Relaxed structures: Ag2WS4

A uniaxial stress strained Ag2WS4 along [100]. Positive strain is tensile. The atoms and the rest of the lattice relaxed, so that the only stress is the imposed one.

Ag2WS4 (I-42m), +1% uniaxial strain along [100], relaxed in r2SCAN+rVV10 (our DFT code):
{"group": "I222", "cell": {"a": 5.908, "b": 5.97, "c": 9.539}, "sites": [["Ag", "2b", 0, 0.5, 0.5], ["Ag", "2d", 0, 0.5, 0], ["S", "8k", 0.2112, 0.2106, 0.1432], ["W", "2a", 0, 0, 0]]}

Ag2WS4 (I-42m), +1% uniaxial strain along [100], relaxed in rVV10 (our DFT code):
{"group": "I222", "cell": {"a": 5.991, "b": 6.054, "c": 9.563}, "sites": [["Ag", "2b", 0, 0.5, 0.5], ["Ag", "2d", 0, 0.5, 0], ["S", "8k", 0.2103, 0.2097, 0.1456], ["W", "2a", 0, 0, 0]]}

Ag2WS4 (I-42m), +2% uniaxial strain along [100], relaxed in r2SCAN+rVV10 (our DFT code):
{"group": "I222", "cell": {"a": 5.906, "b": 6.029, "c": 9.477}, "sites": [["Ag", "2b", 0, 0.5, 0.5], ["Ag", "2d", 0, 0.5, 0], ["S", "8k", 0.2109, 0.2097, 0.1435], ["W", "2a", 0, 0, 0]]}

Ag2WS4 (I-42m), +2% uniaxial strain along [100], relaxed in rVV10 (our DFT code):
{"group": "I222", "cell": {"a": 5.987, "b": 6.114, "c": 9.504}, "sites": [["Ag", "2b", 0, 0.5, 0.5], ["Ag", "2d", 0, 0.5, 0], ["S", "8k", 0.21, 0.2089, 0.1459], ["W", "2a", 0, 0, 0]]}

Ag2WS4 (I-42m), +3% uniaxial strain along [100], relaxed in r2SCAN+rVV10 (our DFT code):
{"group": "I222", "cell": {"a": 5.904, "b": 6.088, "c": 9.412}, "sites": [["Ag", "2b", 0, 0.5, 0.5], ["Ag", "2d", 0, 0.5, 0], ["S", "8k", 0.2107, 0.2088, 0.1439], ["W", "2a", 0, 0, 0]]}

Ag2WS4 (I-42m), +3% uniaxial strain along [100], relaxed in rVV10 (our DFT code):
{"group": "I222", "cell": {"a": 5.984, "b": 6.174, "c": 9.444}, "sites": [["Ag", "2b", 0, 0.5, 0.5], ["Ag", "2d", 0, 0.5, 0], ["S", "8k", 0.2097, 0.208, 0.1462], ["W", "2a", 0, 0, 0]]}

Ag2WS4 (I-42m), +3% uniaxial strain along [100], relaxed in LDA (SIESTA):
{"group": "I222", "cell": {"a": 5.771, "b": 5.948, "c": 8.883}, "sites": [["Ag", "2b", 0, 0.5, 0.5], ["Ag", "2d", 0, 0.5, 0], ["S", "8k", 0.2144, 0.213, 0.1531], ["W", "2a", 0, 0, 0]]}

Ag2WS4 (I-42m), +3% uniaxial strain along [100], other dimensions held, relaxed in r2SCAN+rVV10 (our DFT code):
{"group": "I222", "cell": {"a": 5.911, "b": 6.088, "c": 9.601}, "sites": [["Ag", "2b", 0, 0.5, 0.5], ["Ag", "2d", 0, 0.5, 0], ["S", "8k", 0.2104, 0.2086, 0.1414], ["W", "2a", 0, 0, 0]]}

Ag2WS4 (I-42m), +3% uniaxial strain along [100], other dimensions held, relaxed in rVV10 (our DFT code):
{"group": "I222", "cell": {"a": 5.994, "b": 6.174, "c": 9.621}, "sites": [["Ag", "2b", 0, 0.5, 0.5], ["Ag", "2d", 0, 0.5, 0], ["S", "8k", 0.2094, 0.2078, 0.1438], ["W", "2a", 0, 0, 0]]}
